Relaxed structures: ZrNbI6

In ZrNbI6, a fraction x of the Zr atoms was replaced by Ti. Every composition used one cell of 16 atoms with 2 of these sites, and the atoms and the lattice relaxed.

ZrNbI6 (C2/m), relaxed in r2SCAN+D3(BJ) (VASP):
{"group": "C2/m", "cell": {"a": 7.274, "b": 12.604, "c": 6.356, "beta": 90.0}, "sites": [["I", "4i", 0.1713, 0.5, 0.7442], ["I", "8j", 0.1644, 0.1643, 0.7443], ["Nb", "2c", 0, 0, 0.5], ["Zr", "2a", 0, 0, 0]]}

ZrNbI6 (C2/m), relaxed in rev-vdW-DF2 (VASP):
{"group": "C2/m", "cell": {"a": 7.204, "b": 12.49, "c": 6.32, "beta": 90.0}, "sites": [["I", "4i", 0.167, 0.5, 0.7439], ["I", "8j", 0.1666, 0.1663, 0.7439], ["Nb", "2c", 0, 0, 0.5], ["Zr", "2a", 0, 0, 0]]}

ZrTiNb2I12 (C2/m), spin-polarized, relaxed in rev-vdW-DF2 (VASP) (doubtful):
{"group": "C2/m", "cell": {"a": 14.4, "b": 12.434, "c": 7.167, "beta": 119.74}, "sites": [["I", "4i", 0.1228, 0, 0.7941], ["I", "4i", 0.1301, 0.5, 0.2962], ["I", "8j", 0.1225, 0.1644, 0.2878], ["I", "8j", 0.1295, 0.3335, 0.7954], ["Nb", "4i", 0.2448, 0, 0.2452], ["Ti", "2a", 0, 0, 0], ["Zr", "2d", 0, 0.5, 0.5]]}

TiNbI6 (C2/m), spin-polarized, relaxed in r2SCAN+D3(BJ) (VASP):
{"group": "C2/m", "cell": {"a": 7.187, "b": 12.45, "c": 6.333, "beta": 90.02}, "sites": [["I", "4i", 0.1757, 0.5, 0.25], ["I", "8j", 0.1622, 0.1621, 0.2502], ["Nb", "2c", 0, 0, 0.5], ["Ti", "2a", 0, 0, 0]]}

TiNbI6 (C2/m), spin-polarized, relaxed in rev-vdW-DF2 (VASP) (doubtful):
{"group": "C2/m", "cell": {"a": 7.124, "b": 12.352, "c": 6.19, "beta": 90.03}, "sites": [["I", "4i", 0.1704, 0.5, 0.2481], ["I", "8j", 0.1648, 0.1646, 0.2484], ["Nb", "2c", 0, 0, 0.5], ["Ti", "2a", 0, 0, 0]]}
